V3FeCP2 (P-62m)

The starting structure is that of V4CP2 (P-62m), with the V on one of its sites replaced by Fe.

VASP relaxed the atoms and the lattice in PBE, with PBE PAW potentials (C, P, V_pv, Fe_pv), a 520 eV cutoff, Gaussian smearing of 0.1 eV and 3×3×9 k-points along the computed cell's own vectors. The spins are collinear and spin–orbit coupling is left out, so no moment has an orbital part. An atom's moment is the part within a sphere round it, so the atoms' moments needn't add up to the cell's.

Computing times, on virtual CPUs of a shared Intel Xeon server
Method | k-points | Work | Runs | Total CPU time
PBE (VASP) | 3×3×9 | 1 cell of 21 atoms, relaxed | 5 | 2.6 h
A total includes any relaxation, mostly from another method's geometry, and further runs for band edges, spin states, other properties or references, whose cells and meshes can differ.

The PBE formation energy is against the pure elements, each relaxed by the same method, and has no fitted corrections. In a test on known compounds, such values lay typically 0.05 eV per atom from measured enthalpies, and over 0.18 in one case of ten. It doesn't show whether the crystal is stable against other compounds.

The crystal is hexagonal, P-62m (No. 189), with a = 9.347 Å, c = 3.168 Å. These and the sites are of the conventional cell, and the computed one has 21 atoms.

Element | Site | Position | Spin moment in PBE (μB)
C | 3f | 0, 0.6728, 0 | 0.00
P | 1a | 0, 0, 0 | 0.00
P | 2d | 1/3, 2/3, 1/2 | 0.00
P | 3g | 0, 0.2660, 1/2 | 0.00
V | 3g | 0, 0.5313, 1/2 | 0.00
V | 6j | 0.2022, 0.4464, 0 | 0.00
Fe | 3g | 0, 0.7986, 1/2 | 0.00

Property | Method and value
Net spin moment of the 21-atom cell | PBE gives 0.00 μB
Formation energy | PBE gives −0.611 eV/atom
Volume | PBE gives 11.41 Å³ per atom

In PBE the state given has no atom with a moment of 0.1 μB or more, and no gap or one of under 0.1 eV. Its spins started with sizes of 2.5 μB on V and 3 μB on Fe. The crystal was first relaxed from a start with parallel spins, and two other patterns of signs were then tried at that geometry. Both ended with much the same moments as the first. An order that wasn't tried may lie lower. The relaxation kept the symmetry of the atoms and their starting spins. Any distortions of under 0.02 Å were then averaged out.